Crystal record: K2OsRuF12 (C2)

K2OsRuF12 was derived from NaRuF6 (P312) by replacing 50% of the Ru by Os in an ordered pattern, then replacing Na by K.

We optimised the atoms and lattice with plane-wave PBEsol in VASP, keeping the symmetry. For comparison we relaxed it with the machine-learned potential SevenNet-0.

Computing times, on virtual CPUs of a shared Intel Xeon server
Method | k-points | One run
PBEsol (VASP) | 6×4×4 | 2.6 min on 12 CPUs
r2SCAN (VASP) | 6×4×4 | 9.7 min on 12 CPUs
SevenNet-0 | n/a | under 1 s on 1 CPU
One run is the wall time to compute the 16-atom cell from scratch, at fixed geometry with those k-points, plus any analysis of its bands, orbitals and charges, which differs between methods.

The density of states is a broadened average over interpolated bands, and can be 20% or more from the value at the Fermi level itself. A review of the runs doubts the formation energy, band gap and density of states from PBEsol (VASP) and r2SCAN (VASP), as a missing or small moment may come from starting with too little spin, or none.

data_K2OsRuF12
_symmetry_space_group_name_H-M 'C2'
_symmetry_Int_Tables_number 5
_cell_length_a 12.25
_cell_length_b 9.655
_cell_length_c 5.689
_cell_angle_alpha 90
_cell_angle_beta 117.24
_cell_angle_gamma 90
loop_
_atom_site_label
_atom_site_fract_x
_atom_site_fract_y
_atom_site_fract_z
F1 0.3982 0.9563 0.0326
F2 0.3992 0.4362 0.5339
F3 0.0983 0.5938 0.371
F4 0.1003 0.0738 0.8677
F5 0.3976 0.2318 0.0316
F6 0.1 0.211 0.4643
K1 0.241 0.2466 0.2366
Os1 0 0.5947 0
Ru1 0 0.0732 0.5

Method | Formation energy (eV/atom) | Volume per atom (Å³) | Density of states within 0.4 eV of E_F (states/eV per atom)
PBEsol | −2.007 | 18.69 | 1.05
SevenNet-0 | −2.094 | 19.77 | n/a

It has no band gap in PBEsol, and the states at the Fermi level are mainly Os d, Ru d and F p.

At 0 K, SevenNet-0 finds a vibration that is very soft or unstable.